Relaxed structures: TiNbN2

In TiNbN2, every Ti atom was replaced by Si, Zr or Hf. Each began in the structure of TiNbN2, and the atoms and the lattice relaxed within its symmetry.

ZrNbN2 (I41/amd), relaxed in PBE (VASP):
{"group": "I4_1/amd", "origin": 2, "cell": {"a": 4.51, "c": 8.996}, "sites": [["N", "8e", 0, 0.25, 0.1264], ["Nb", "4b", 0, 0.25, 0.375], ["Zr", "4a", 0, 0.25, 0.875]]}

HfNbN2 (I41/amd), held on the lattice of TiNbN2, relaxed in PBE (VASP):
{"group": "I4_1/amd", "origin": 2, "cell": {"a": 4.341, "c": 8.678}, "sites": [["Hf", "4a", 0, 0.25, 0.875], ["N", "8e", 0, 0.25, 0.124], ["Nb", "4b", 0, 0.25, 0.375]]}
